Relaxed structures from a DFT study of P on O's site in ZrO2 (P42/nmc)

They can include metastable forms and reference structures, such as a clean host or a free molecule. Learned potentials proposed many of the starting structures, and made any amorphous part.

A periodic cell (O95PZr48, charge +4, atomic moments summing to 0.7 μB), relaxed in r2SCAN:
144
Lattice="0 -7.2017 10.4544 7.2017 -10.8025 0 7.2017 10.8025 0" pbc="T T T"
O 8.086 -6.115 0.191
O 4.51 0.899 0.196
O 8.128 0.911 0.214
O 8.222 4.445 0.25
O 4.783 -6.39 0.293
O 11.828 -2.689 0.277
O 4.374 -2.594 0.259
O 8.237 -2.604 0.269
O 4.445 4.46 0.251
O 8.222 7.988 0.272
O 12.314 0.973 0.408
P 6.701 -9.474 0.854
Zr 8.422 -7.758 1.349
Zr 11.694 -4.529 1.314
Zr 4.516 -4.436 1.256
Zr 8.095 -4.356 1.327
Zr 4.487 -0.852 1.34
Zr 8.056 -0.843 1.343
Zr 4.559 2.681 1.282
Zr 8.03 2.689 1.308
Zr 8.114 6.228 1.339
Zr 0.892 -1.019 1.354
Zr 11.631 -0.999 1.399
Zr 11.469 2.786 1.44
O 6.36 -8.422 2.037
O 6.313 6.383 2.349
O 2.747 -4.603 2.354
O 6.303 -4.566 2.375
O 9.866 -4.539 2.359
O 2.732 -0.95 2.379
O 6.281 -0.939 2.358
O 9.862 -0.908 2.393
O 13.453 -0.942 2.376
O 6.289 2.698 2.352
O 9.755 2.728 2.444
O 10.062 -8.071 2.454
O 4.513 0.857 2.849
O 4.536 -6.508 2.902
O 8.081 -6.392 2.904
O 4.511 -2.764 2.857
O 0.916 -2.673 2.861
O 8.075 -2.708 2.882
O 11.649 -2.693 2.874
O 8.069 0.864 2.856
O 11.638 0.953 2.885
O 8.059 4.542 2.879
O 4.535 4.596 2.872
O 8.143 -10.016 2.954
Zr 2.666 -6.277 3.949
Zr 2.714 -2.683 3.929
Zr 13.49 -2.735 3.918
Zr 6.276 -2.645 3.931
Zr 2.713 0.867 3.93
Zr 6.286 0.915 3.942
Zr 6.292 4.512 3.945
Zr 6.308 -9.987 3.976
Zr 9.954 -6.279 3.956
Zr 6.304 -6.183 3.997
Zr 9.868 -2.691 3.964
Zr 9.866 0.885 3.952
O 6.308 -8.099 4.829
O 6.287 2.704 4.923
O 6.298 -11.752 5.004
O 9.862 -8.112 4.998
O 2.715 -4.488 4.977
O 9.885 -4.492 4.991
O 13.486 -4.507 4.982
O 6.301 -4.434 5.011
O 2.676 -0.907 5
O 6.301 -0.878 4.985
O 9.918 -0.891 5
O 9.937 2.696 5.01
O 4.55 -9.929 5.498
O 8.039 -9.925 5.522
O 4.538 -6.272 5.473
O 8.058 -6.271 5.483
O 11.655 -6.31 5.475
O 0.902 -2.722 5.475
O 4.496 -2.669 5.473
O 8.117 -2.671 5.493
O 11.681 -2.708 5.492
O 4.479 0.886 5.469
O 8.121 0.904 5.472
O 8.143 4.495 5.481
Zr 8.116 -11.727 6.539
Zr 4.525 -8.11 6.47
Zr 8.083 -8.103 6.473
Zr 11.611 -8.134 6.489
Zr 0.923 -4.488 6.535
Zr 4.514 -4.465 6.522
Zr 8.09 -4.461 6.531
Zr 11.684 -4.481 6.522
Zr 8.201 2.687 6.517
Zr 4.51 -0.896 6.55
Zr 8.12 -0.88 6.551
Zr 11.7 -0.909 6.56
O 6.295 2.708 7.433
O 6.303 -8.149 7.536
O 13.492 -4.633 7.549
O 6.315 -11.796 7.628
O 9.91 -11.737 7.605
O 2.788 -8.142 7.616
O 9.832 -8.133 7.598
O 2.735 -4.515 7.595
O 6.302 -4.472 7.594
O 9.878 -4.511 7.611
O 9.905 -0.951 7.606
O 6.312 -0.902 7.599
O 4.563 -6.308 8.036
O 8.11 -13.574 8.087
O 4.51 -9.972 8.11
O 8.111 -9.962 8.129
O 0.988 -6.381 8.077
O 11.6 -6.373 8.063
O 8.051 -6.308 8.052
O 11.736 -2.77 8.117
O 4.511 -2.692 8.089
O 8.114 -2.711 8.108
O 4.517 0.929 8.099
O 8.125 0.907 8.087
Zr 13.471 -6.494 8.744
Zr 2.821 -6.28 9.034
Zr 6.329 -13.372 9.147
Zr 6.303 -9.835 9.089
Zr 6.3 -6.292 9.143
Zr 9.785 -6.294 9.058
Zr 6.307 -2.712 9.112
Zr 9.916 -2.723 9.124
Zr 2.719 -2.635 9.127
Zr 2.695 -9.876 9.185
Zr 9.925 -9.848 9.155
Zr 6.326 0.82 9.159
O 6.597 2.654 10.032
O 6.889 -15.62 10.081
O 6.266 -11.571 10.213
O 10.004 -11.649 10.185
O 6.334 -8.087 10.191
O 10.153 -7.97 10.216
O 2.436 -7.921 10.231
O 2.61 -4.551 10.241
O 6.318 -4.497 10.208
O 6.335 -0.971 10.22
O 10.08 -0.968 10.174
O 10.097 -4.594 10.258

A periodic cell (O95PZr48, charge +7), relaxed in r2SCAN:
144
Lattice="0 -7.2017 10.4544 7.2017 -10.8025 0 7.2017 10.8025 0" pbc="T T T"
O 8.111 -6.126 0.148
O 8.176 -2.634 0.159
O 4.445 0.889 0.225
O 8.111 0.876 0.187
O 8.184 4.393 0.234
O 8.115 7.899 0.168
O 4.858 -6.452 0.275
O 4.396 -2.677 0.268
O 12.111 -2.581 0.303
O 4.418 4.447 0.267
O 12.248 0.885 0.452
P 6.645 -9.916 1.003
Zr 4.518 -4.505 1.247
Zr 8.335 -7.786 1.305
Zr 11.73 -4.523 1.261
Zr 8.101 -4.364 1.317
Zr 1.13 -1.247 1.312
Zr 4.498 -0.899 1.306
Zr 8.012 -0.894 1.295
Zr 8.009 2.642 1.327
Zr 4.503 2.673 1.324
Zr 8.092 6.136 1.347
O 8.251 -9.916 1.439
Zr 11.52 -0.977 1.416
Zr 11.517 2.747 1.424
O 6.384 -8.668 2.151
O 13.587 -0.363 2.151
O 9.921 -4.426 2.34
O 2.722 -4.607 2.364
O 6.295 -4.572 2.357
O 6.274 -0.961 2.358
O 9.762 -0.978 2.395
O 6.273 2.72 2.395
O 9.764 2.746 2.413
O 6.29 6.341 2.405
O 9.945 -8.157 2.488
O 2.745 -0.878 2.488
O 8.082 -6.362 2.827
O 8.046 -2.754 2.843
O 0.876 -2.664 2.845
O 8.034 0.876 2.826
O 4.553 -6.527 2.885
O 4.483 -2.774 2.857
O 11.756 -2.5 2.895
O 4.555 0.878 2.855
O 11.504 0.881 2.893
O 4.485 4.538 2.865
O 8.039 4.526 2.881
Zr 2.657 -6.316 3.942
Zr 6.265 -2.657 3.907
Zr 9.871 -2.704 3.926
Zr 9.93 -6.302 3.96
Zr 6.298 -6.162 3.987
Zr 13.498 -2.871 4.019
Zr 2.727 -2.727 3.959
Zr 2.871 0.878 4.02
Zr 6.301 0.898 3.967
Zr 9.77 0.884 3.967
Zr 6.262 4.448 3.954
Zr 6.054 -9.929 4.07
O 6.263 -11.772 4.904
O 6.266 -8.064 4.873
O 9.889 -8.104 5.027
O 2.654 -4.514 5.005
O 9.874 -4.509 4.985
O 6.298 -4.434 5.012
O 2.674 -0.93 5.027
O 6.25 -0.899 5.001
O 9.927 -0.899 5.005
O 6.234 2.669 5.022
O 9.916 2.674 5.02
O 13.482 -4.582 5.063
O 8.047 -9.919 5.186
O 8.055 -6.287 5.443
O 4.546 -9.918 5.507
O 4.502 -6.255 5.466
O 11.651 -6.318 5.486
O 11.684 -2.759 5.474
O 0.86 -2.741 5.454
O 4.451 -2.701 5.468
O 8.121 -2.676 5.457
O 4.409 0.879 5.462
O 8.079 0.888 5.462
O 8.117 4.457 5.473
Zr 8.1 -11.72 6.437
Zr 8.055 -8.129 6.412
Zr 4.483 -8.061 6.506
Zr 11.642 -8.115 6.548
Zr 4.494 -4.477 6.535
Zr 8.067 -4.473 6.51
Zr 11.64 -4.51 6.536
Zr 11.655 -0.962 6.543
Zr 8.106 -0.908 6.536
Zr 0.965 -4.523 6.55
Zr 4.473 -0.939 6.569
Zr 8.166 2.676 6.561
O 6.285 -8.125 7.53
O 6.306 -11.797 7.554
O 9.859 -11.699 7.59
O 2.75 -8.135 7.631
O 9.812 -8.124 7.589
O 2.75 -4.483 7.635
O 6.275 -4.496 7.606
O 9.849 -4.519 7.61
O 13.477 -4.529 7.649
O 9.873 -0.927 7.607
O 6.304 -0.847 7.624
O 6.294 2.703 7.63
O 8.061 -9.929 7.936
O 8.12 -13.549 8.046
O 0.997 -6.313 8.033
O 8.035 -6.314 8.024
O 4.509 -9.988 8.081
O 4.512 -6.326 8.06
O 11.591 -6.35 8.056
O 8.08 -2.715 8.082
O 11.685 -2.716 8.085
O 4.512 -2.641 8.079
O 4.489 0.912 8.092
O 8.12 0.921 8.072
Zr 13.485 -6.318 8.738
Zr 9.84 -9.871 9.045
Zr 9.761 -6.331 9.048
Zr 6.321 -13.337 9.061
Zr 2.729 -9.991 9.133
Zr 6.293 -9.85 9.059
Zr 2.8 -6.317 9.11
Zr 6.289 -6.313 9.13
Zr 6.29 -2.79 9.132
Zr 9.878 -2.787 9.119
Zr 2.706 -2.642 9.128
Zr 6.32 0.713 9.098
O 6.27 -11.589 10.168
O 10.079 -11.592 10.169
O 2.595 -8.099 10.245
O 6.263 -8.107 10.189
O 10.12 -8.04 10.224
O 10.119 -4.626 10.241
O 2.599 -4.524 10.246
O 6.273 -4.543 10.237
O 6.285 -1.041 10.223
O 10.063 -1.039 10.188
O 6.953 -15.871 10.315
O 6.953 3.234 10.313

A periodic cell (O95PZr48, charge +6, atomic moments summing to 0.6 μB), relaxed in r2SCAN:
144
Lattice="0 -7.2017 10.4544 7.2017 -10.8025 0 7.2017 10.8025 0" pbc="T T T"
O 4.519 0.896 0.21
O 8.074 0.89 0.229
O 4.711 -6.402 0.282
O 8.093 -6.224 0.259
O 4.386 -2.659 0.287
O 8.166 -2.651 0.263
O 12.002 -2.572 0.296
O 4.385 4.44 0.283
O 8.168 4.432 0.267
O 8.041 8.041 0.268
O 12.135 0.892 0.36
P 6.476 -9.867 0.868
Zr 4.5 -4.48 1.312
Zr 11.718 -4.531 1.317
Zr 8.093 -4.418 1.34
Zr 4.522 -0.871 1.307
Zr 8.002 -0.881 1.33
Zr 4.526 2.664 1.323
Zr 7.997 2.665 1.338
Zr 8.091 6.208 1.337
Zr 8.291 -7.929 1.413
Zr 1.088 -1.082 1.42
Zr 11.444 2.779 1.447
Zr 11.459 -0.974 1.457
O 6.265 -8.624 2.04
O 13.494 -0.342 2.022
O 6.298 -4.618 2.379
O 2.684 -4.528 2.397
O 9.89 -4.474 2.393
O 6.262 -0.945 2.399
O 6.263 2.731 2.414
O 6.307 6.422 2.393
O 10.026 -8.007 2.458
O 2.825 -0.985 2.462
O 9.729 -0.963 2.462
O 9.731 2.755 2.466
O 8.239 -9.897 2.895
O 4.51 -6.481 2.892
O 8.046 -6.459 2.892
O 4.519 -2.833 2.901
O 8.038 -2.775 2.902
O 0.847 -2.536 2.902
O 11.713 -2.522 2.902
O 4.507 0.897 2.862
O 8.025 0.893 2.87
O 11.519 0.885 2.906
O 4.528 4.635 2.893
O 8.038 4.567 2.885
Zr 6.286 -9.916 3.979
Zr 2.633 -6.298 3.97
Zr 9.936 -6.304 3.962
Zr 6.275 -6.152 4.016
Zr 13.48 -2.849 4.03
Zr 2.727 -2.698 3.971
Zr 9.848 -2.698 3.976
Zr 6.273 -2.647 3.953
Zr 2.737 0.884 3.973
Zr 6.263 0.898 3.991
Zr 9.798 0.889 3.986
Zr 6.28 4.46 3.97
O 6.276 -11.752 4.845
O 6.288 -8.057 4.845
O 9.853 -8.118 5.034
O 2.67 -4.501 5.028
O 9.901 -4.499 5.022
O 2.646 -0.897 5.044
O 6.276 -0.902 5.035
O 9.924 -0.889 5.046
O 6.279 2.686 5.021
O 9.913 2.688 5.044
O 13.473 -4.573 5.055
O 6.285 -4.417 5.054
O 4.588 -9.906 5.512
O 7.99 -9.916 5.502
O 4.515 -6.255 5.484
O 8.055 -6.259 5.482
O 11.637 -6.334 5.49
O 0.861 -2.73 5.495
O 4.428 -2.672 5.504
O 8.14 -2.672 5.5
O 11.698 -2.726 5.5
O 4.477 0.882 5.508
O 8.088 0.887 5.506
O 8.127 4.473 5.471
Zr 8.114 -11.718 6.527
Zr 4.507 -8.095 6.495
Zr 8.062 -8.095 6.485
Zr 11.611 -8.138 6.54
Zr 0.977 -4.499 6.545
Zr 8.071 -4.466 6.545
Zr 11.608 -4.498 6.53
Zr 11.671 -0.901 6.536
Zr 8.169 2.676 6.549
Zr 4.507 -4.465 6.556
Zr 4.466 -0.903 6.594
Zr 8.12 -0.898 6.582
O 6.297 -11.808 7.581
O 9.87 -11.732 7.646
O 2.759 -8.141 7.648
O 6.288 -8.134 7.558
O 9.82 -8.128 7.632
O 6.291 -4.481 7.637
O 9.835 -4.488 7.649
O 13.485 -4.518 7.588
O 9.902 -0.912 7.644
O 6.281 2.694 7.608
O 2.753 -4.472 7.661
O 6.299 -0.831 7.654
O 1.008 -6.31 7.988
O 11.57 -6.313 8.047
O 8.108 -13.563 8.119
O 4.502 -9.964 8.12
O 8.085 -9.961 8.105
O 4.536 -6.304 8.056
O 8.044 -6.308 8.063
O 11.688 -2.752 8.123
O 4.508 -2.658 8.127
O 8.084 -2.67 8.119
O 4.476 0.909 8.129
O 8.118 0.921 8.125
Zr 13.487 -6.293 8.649
Zr 6.305 -13.375 9.109
Zr 6.292 -9.867 9.11
Zr 9.861 -9.875 9.141
Zr 2.804 -6.315 9.059
Zr 9.767 -6.313 9.081
Zr 6.296 -2.759 9.149
Zr 6.306 0.737 9.129
Zr 2.714 -9.926 9.178
Zr 6.288 -6.301 9.161
Zr 2.695 -2.682 9.185
Zr 9.894 -2.73 9.159
O 6.87 -15.803 10.223
O 6.267 -11.622 10.206
O 10.014 -11.63 10.23
O 6.289 -8.114 10.213
O 6.29 -4.512 10.248
O 6.277 -1.009 10.242
O 9.963 -0.957 10.235
O 6.983 3.33 10.248
O 2.548 -7.992 10.303
O 10.045 -8.021 10.286
O 2.527 -4.641 10.299
O 10.04 -4.608 10.287

A periodic cell (O95PZr48, charge +1), relaxed in r2SCAN:
144
Lattice="0 -7.2017 10.4544 7.2017 -10.8025 0 7.2017 10.8025 0" pbc="T T T"
O 4.644 0.895 0.24
O 8.173 8.093 0.239
O 4.46 -6.286 0.272
O 8.201 -6.304 0.255
O 4.67 -2.782 0.268
O 8.131 -2.7 0.257
O 11.675 -2.71 0.274
P 1.199 0.921 0.258
O 8.133 0.906 0.267
O 11.692 0.898 0.254
O 8.137 4.5 0.302
O 4.66 4.583 0.289
Zr 4.433 -4.514 1.328
Zr 8.054 -4.457 1.296
Zr 11.657 -4.483 1.334
Zr 4.423 -0.946 1.261
Zr 8.032 -0.91 1.303
Zr 11.611 -0.924 1.308
Zr 4.432 2.739 1.265
Zr 8.032 2.705 1.333
Zr 11.598 2.728 1.304
Zr 8.053 6.266 1.314
Zr 7.865 -7.841 1.517
Zr 0.673 -1.152 1.476
O 9.83 -8 2.295
O 6.255 -4.508 2.343
O 2.638 -4.441 2.336
O 2.616 -0.979 2.29
O 6.256 -0.896 2.334
O 9.842 -0.913 2.346
O 9.839 2.707 2.346
O 9.852 -4.534 2.35
O 6.251 2.692 2.356
O 6.261 6.312 2.356
O 6.122 -8.014 2.49
O 13.35 -0.953 2.473
O 4.409 0.897 2.832
O 8 -9.867 2.857
O 4.395 -6.236 2.881
O 0.81 -2.741 2.938
O 4.461 -2.688 2.859
O 8.053 -2.715 2.857
O 11.625 -2.741 2.9
O 8.045 0.892 2.861
O 11.641 0.898 2.853
O 4.475 4.506 2.895
O 8.047 4.511 2.944
O 8.017 -6.235 2.962
Zr 9.877 -6.292 3.927
Zr 2.667 -2.67 3.906
Zr 6.244 -2.687 3.885
Zr 9.836 -2.718 3.925
Zr 2.619 0.923 3.864
Zr 6.218 0.885 3.873
Zr 9.841 0.871 3.893
Zr 6.238 4.485 3.947
Zr 6.204 -9.889 3.958
Zr 2.643 -6.299 3.968
Zr 6.167 -6.262 3.97
Zr 13.396 -2.712 3.987
O 9.868 -8.105 4.926
O 2.619 -4.471 4.93
O 6.248 -0.914 4.933
O 2.654 -0.85 4.92
O 9.833 2.668 4.927
O 6.264 -11.684 4.999
O 6.255 -8.071 5.011
O 6.224 -4.463 4.977
O 9.919 -4.5 4.977
O 13.508 -4.518 4.998
O 9.922 -0.925 4.955
O 6.322 2.673 4.968
O 4.483 -9.895 5.469
O 8.053 -9.88 5.469
O 4.439 -6.29 5.453
O 8.076 -6.279 5.518
O 11.703 -6.318 5.492
O 4.418 -2.681 5.46
O 8.092 -2.706 5.47
O 11.735 -2.72 5.521
O 0.872 -2.645 5.492
O 8.095 0.83 5.451
O 4.506 0.92 5.47
O 8.104 4.495 5.685
Zr 8.118 -11.638 6.534
Zr 4.558 -8.1 6.524
Zr 8.113 -8.095 6.519
Zr 11.739 -8.112 6.542
Zr 4.543 -4.47 6.516
Zr 8.12 -4.488 6.536
Zr 0.926 -4.408 6.491
Zr 4.527 -0.889 6.495
Zr 8.129 -0.947 6.542
Zr 11.737 -0.887 6.525
Zr 8.129 2.595 6.47
Zr 11.728 -4.521 6.562
O 9.94 -11.682 7.548
O 9.905 -8.146 7.549
O 2.704 -7.902 7.497
O 2.71 -4.708 7.493
O 6.313 -0.87 7.545
O 6.317 -11.721 7.584
O 6.35 -8.244 7.577
O 13.565 -4.671 7.627
O 6.345 -4.37 7.564
O 9.896 -4.449 7.576
O 9.936 -0.928 7.567
O 6.367 2.872 7.607
O 4.787 -6.309 7.965
O 8.148 -13.567 8.084
O 8.143 -9.974 8.109
O 4.501 -9.917 8.057
O 8.114 -6.303 8.082
O 11.605 -6.294 8.079
O 11.764 -2.767 8.114
O 4.507 -2.689 8.056
O 8.128 -2.627 8.129
O 8.143 0.949 8.06
O 4.563 0.967 8.097
O 0.974 -6.282 9.012
Zr 6.351 -13.521 9.145
Zr 2.738 -9.951 9.123
Zr 6.318 -9.925 9.134
Zr 9.938 -9.899 9.129
Zr 3.089 -6.305 9.064
Zr 2.74 -2.654 9.132
Zr 6.299 -2.688 9.137
Zr 9.938 -2.703 9.143
Zr 6.349 0.91 9.138
Zr 6.408 -6.3 9.221
Zr 9.857 -6.3 9.163
Zr 13.293 -6.296 9.221
O 3.134 -8.194 10
O 3.177 -4.417 9.98
O 6.413 -11.765 10.169
O 9.939 -11.698 10.179
O 6.395 -8.119 10.175
O 9.918 -8.098 10.176
O 6.382 -4.481 10.183
O 9.921 -4.507 10.183
O 9.935 -0.896 10.184
O 6.39 -0.848 10.157
O 6.251 -15.252 10.292
O 13.462 -8.149 10.269

A periodic cell (O39PZr20, charge +7), relaxed in HSE06:
60
Lattice="3.6008 7.2017 -5.2272 3.6008 7.2017 5.2272 7.2017 -3.6008 -5.2272" pbc="T T T"
O 9.923 3.276 -8.342
O 9.919 5.739 -8.321
O 7.875 4.516 -7.514
Zr 6.115 4.551 -6.509
Zr 9.68 4.528 -6.348
O 9.828 2.664 -5.529
O 10.059 6.407 -5.506
O 6.837 -1.422 -5.411
O 6.253 2.781 -5.338
O 6.247 6.332 -5.294
O 7.973 0.97 -5.093
O 11.897 8.276 -5.069
O 8.112 8.183 -5.043
O 8.202 4.601 -4.899
P 6.543 -2.683 -4.276
Zr 11.742 6.248 -4.05
Zr 8.216 -0.614 -3.864
Zr 4.468 2.649 -3.942
Zr 7.938 2.771 -3.914
Zr 4.641 6.07 -3.913
O 4.56 8.127 -3.86
Zr 8.006 6.442 -3.838
Zr 8.008 9.922 -3.839
Zr 11.512 9.868 -3.757
O 9.803 2.681 -2.848
O 9.889 6.413 -2.836
O 2.77 2.604 -2.698
O 6.168 2.744 -2.694
O 9.787 9.827 -2.679
O 6.22 6.385 -2.615
O 6.258 9.92 -2.624
O 4.355 4.6 -2.461
O 11.78 8.224 -2.451
O 8.04 11.716 -2.484
O 4.611 0.689 -2.378
O 7.971 0.88 -2.435
O 7.945 4.55 -2.387
O 8.069 8.103 -2.399
Zr 9.876 4.544 -1.797
Zr 2.835 0.889 -1.375
Zr 6.11 4.523 -1.354
Zr 9.932 8.203 -1.355
Zr 6.268 11.593 -1.338
Zr 2.637 4.352 -1.198
Zr 6.353 1.096 -1.125
Zr 6.479 7.984 -1.105
O 10.485 3.297 -0.208
O 2.561 2.628 -0.075
O 4.487 8.014 -0.13
O 6.301 9.803 -0.081
O 6.399 2.858 -0.033
O 6.368 6.15 -0.005
O 4.383 4.439 0.147
O 7.943 11.642 0.114
O 8.193 7.971 0.196
O 8.552 4.499 0.471
Zr 4.384 6.283 1.21
Zr 7.864 6.276 1.516
O 4.471 8.157 2.486
O 6.146 6.38 2.551

A periodic cell (O39PZr20, charge +6, net moment 1 μB), relaxed in HSE06:
60
Lattice="3.6008 7.2017 -5.2272 3.6008 7.2017 5.2272 7.2017 -3.6008 -5.2272" pbc="T T T"
O 9.872 3.29 -8.475
O 7.894 4.485 -7.57
Zr 9.899 4.511 -6.485
Zr 6.218 4.594 -6.458
O 9.801 2.652 -5.608
O 10.118 6.389 -5.626
O 6.786 -1.399 -5.504
O 6.294 2.758 -5.382
O 6.197 6.445 -5.325
O 8.003 0.882 -5.023
O 4.383 4.488 -5.003
O 8.17 4.606 -4.996
O 8.203 8.173 -5.042
O 11.935 8.271 -5.046
P 6.415 -2.671 -4.415
Zr 4.511 2.62 -4.019
Zr 7.995 2.764 -3.998
Zr 11.803 6.265 -4.026
Zr 8.062 6.405 -3.939
Zr 8.218 -0.782 -3.797
Zr 4.633 6.202 -3.829
Zr 8.074 9.874 -3.832
Zr 11.484 9.842 -3.748
O 6.246 -1.461 -3.214
O 9.855 2.659 -2.908
O 9.914 6.368 -2.941
O 6.36 6.236 -2.751
O 2.847 2.686 -2.738
O 6.162 2.733 -2.741
O 9.784 9.768 -2.678
O 6.359 10.002 -2.7
O 7.995 4.428 -2.454
O 4.615 0.666 -2.398
O 8.008 0.804 -2.422
O 4.348 4.771 -2.352
O 8.05 8.047 -2.385
O 4.637 8.104 -2.393
O 11.766 8.196 -2.418
O 8.115 11.732 -2.394
Zr 9.914 4.533 -1.883
Zr 2.809 0.896 -1.445
Zr 6.158 4.504 -1.42
Zr 6.29 7.988 -1.277
Zr 9.894 8.149 -1.319
Zr 6.32 11.592 -1.331
Zr 6.367 1.084 -1.17
Zr 2.608 4.311 -1.159
O 10.535 3.335 -0.278
O 6.31 9.787 -0.158
O 2.478 2.485 -0.075
O 6.416 2.854 -0.057
O 6.325 6.158 -0.1
O 4.333 4.381 0.207
O 4.436 8.015 0.18
O 8.276 7.967 0.208
O 8.477 4.486 0.348
Zr 4.436 6.204 1.23
Zr 7.85 6.312 1.432
O 6.168 6.357 2.49
O 4.596 8.222 2.66

A periodic cell (O39PZr20, charge +5), relaxed in HSE06:
60
Lattice="3.6008 7.2017 -5.2272 3.6008 7.2017 5.2272 7.2017 -3.6008 -5.2272" pbc="T T T"
O 9.906 2.617 -8.046
O 8.132 4.482 -7.705
Zr 6.347 4.51 -6.554
Zr 9.917 4.579 -6.435
O 6.273 2.694 -5.472
O 9.902 2.688 -5.504
O 6.314 6.303 -5.471
O 13.515 9.941 -5.438
O 9.903 6.373 -5.346
O 6.808 -1.496 -5.22
O 8.092 8.185 -5.156
O 8.107 4.521 -5.103
O 8.065 0.867 -4.973
O 4.504 4.431 -5.039
O 11.783 8.098 -4.98
Zr 4.509 2.563 -3.96
Zr 8.012 2.733 -4.026
Zr 8.035 6.323 -3.97
Zr 11.767 9.95 -3.987
Zr 4.475 6.1 -3.877
Zr 11.682 6.352 -3.907
Zr 8.188 9.839 -3.819
Zr 8.151 -0.6 -3.471
O 9.837 2.848 -2.925
O 6.221 6.395 -2.88
O 6.284 2.637 -2.848
O 9.944 9.838 -2.793
O 6.301 -0.851 -2.69
O 2.686 2.504 -2.743
O 9.857 6.148 -2.715
O 6.419 10.011 -2.707
O 4.671 0.87 -2.569
O 7.821 4.528 -2.605
O 4.436 4.401 -2.47
O 8.11 8.067 -2.496
O 11.679 8.007 -2.406
O 8.172 11.796 -2.444
O 8.18 1.004 -2.278
O 4.513 8.268 -2.238
Zr 9.485 4.358 -1.568
Zr 3.037 0.761 -1.521
Zr 6.166 4.429 -1.351
Zr 2.636 4.582 -1.388
Zr 9.902 8.162 -1.389
Zr 6.316 7.997 -1.316
Zr 6.35 0.956 -1.227
Zr 6.44 11.63 -1.188
O 5.996 6.197 -0.305
O 6.346 2.737 -0.163
P 0.846 1.12 -0.074
O 6.369 9.788 -0.148
O 2.093 2.099 0.004
O 4.182 4.243 0.147
O 8.066 4.565 0.053
O 8.276 7.83 0.082
O 4.382 8.082 0.521
Zr 4.403 6.12 1.175
Zr 8.157 6.208 1.377
O 6.342 6.395 2.311
O 4.464 7.939 3.621

A periodic cell (O39PZr20, charge +4, net moment 1 μB), relaxed in HSE06:
60
Lattice="3.6008 7.2017 -5.2272 3.6008 7.2017 5.2272 7.2017 -3.6008 -5.2272" pbc="T T T"
O 9.792 2.597 -8.056
O 7.999 4.529 -7.581
Zr 9.886 4.494 -6.512
Zr 6.239 4.647 -6.448
O 10.112 6.341 -5.7
O 13.897 9.993 -5.696
O 9.874 2.722 -5.509
O 6.288 2.753 -5.438
O 6.148 6.51 -5.364
O 8.059 0.989 -5.031
O 4.512 4.486 -4.997
O 8.042 4.622 -5.006
O 8.25 8.178 -4.973
O 11.82 8.184 -4.974
P 6.587 -2.317 -4.385
Zr 4.487 2.709 -3.978
Zr 7.955 2.797 -4.001
Zr 11.741 6.257 -3.975
Zr 4.41 6.33 -3.872
Zr 7.984 6.4 -3.886
Zr 8.145 9.936 -3.886
Zr 8.41 -0.627 -3.831
Zr 11.584 9.817 -3.75
O 6.328 -1.215 -3.234
O 9.857 6.141 -3.053
O 9.826 2.692 -3.004
O 2.764 2.661 -2.82
O 6.212 2.662 -2.781
O 6.246 6.292 -2.78
O 9.841 9.791 -2.729
O 6.454 9.885 -2.727
O 8.104 0.856 -2.35
O 7.95 4.449 -2.43
O 4.421 4.553 -2.448
O 11.624 8.003 -2.393
O 8.124 11.742 -2.417
O 4.59 0.688 -2.335
O 4.52 8.048 -2.313
O 8.107 7.954 -2.313
Zr 9.85 4.38 -1.799
Zr 2.785 0.952 -1.409
Zr 6.138 4.522 -1.425
Zr 2.622 4.518 -1.328
Zr 6.271 8.045 -1.278
Zr 9.871 8.161 -1.275
Zr 6.394 1.058 -1.175
Zr 6.375 11.704 -1.243
O 10.383 5.949 -0.391
O 2.58 2.618 -0.157
O 6.337 9.86 -0.191
O 6.473 2.881 -0.117
O 6.385 6.168 -0.128
O 4.396 4.443 0.161
O 4.564 8.029 0.247
O 8.245 8.015 0.269
O 8.637 4.54 0.397
Zr 4.443 6.229 1.244
Zr 7.851 6.363 1.435
O 6.19 6.34 2.483
O 4.556 8.133 2.805

A periodic cell (O39PZr20, charge +3), relaxed in HSE06:
60
Lattice="3.6008 7.2017 -5.2272 3.6008 7.2017 5.2272 7.2017 -3.6008 -5.2272" pbc="T T T"
O 9.733 2.562 -7.954
O 8.108 4.525 -7.721
Zr 6.356 4.375 -6.537
Zr 9.886 4.562 -6.49
O 6.804 6.17 -5.798
O 6.249 2.615 -5.478
O 10.035 2.723 -5.479
O 9.954 6.362 -5.447
O 13.583 10.039 -5.339
O 8.141 8.184 -5.109
O 8.219 4.408 -5.042
O 4.568 4.54 -5.036
O 8.245 0.986 -4.904
O 11.716 8.206 -4.924
Zr 4.497 2.662 -3.981
Zr 8.056 6.285 -4.037
Zr 11.665 10.047 -3.984
Zr 8.146 2.771 -3.866
Zr 11.712 6.421 -3.912
Zr 8.107 9.824 -3.842
Zr 8.128 -0.588 -3.666
Zr 4.337 6.122 -3.691
O 6.251 6.154 -3.077
O 6.305 2.781 -2.896
O 9.876 6.157 -2.874
O 6.357 -0.921 -2.77
O 2.711 2.517 -2.815
O 9.962 2.851 -2.809
O 9.904 9.849 -2.849
O 6.342 9.995 -2.718
O 4.771 0.915 -2.555
O 7.998 4.523 -2.483
O 8.021 8.027 -2.455
O 4.374 4.436 -2.411
O 8.202 11.805 -2.427
O 8.17 1.024 -2.278
O 11.625 7.889 -2.274
O 4.482 8.003 -2.311
Zr 3.062 0.727 -1.576
Zr 6.226 4.472 -1.447
Zr 9.629 4.601 -1.361
Zr 9.79 8.059 -1.368
Zr 2.577 4.557 -1.275
Zr 6.468 11.817 -1.258
Zr 6.389 0.98 -1.204
Zr 6.232 8.159 -1.215
O 5.959 6.222 -0.456
O 6.337 2.782 -0.224
O 9.839 6.391 -0.203
O 6.298 10.01 -0.196
P 1.189 0.985 0.049
O 2.256 2.27 -0.02
O 8.049 4.595 0.114
O 4.184 4.261 0.213
O 7.942 8.067 0.156
O 4.527 8.155 0.439
Zr 4.479 6.165 1.14
Zr 8.243 6.324 1.297
O 6.327 6.567 2.116
O 4.5 8.109 3.672
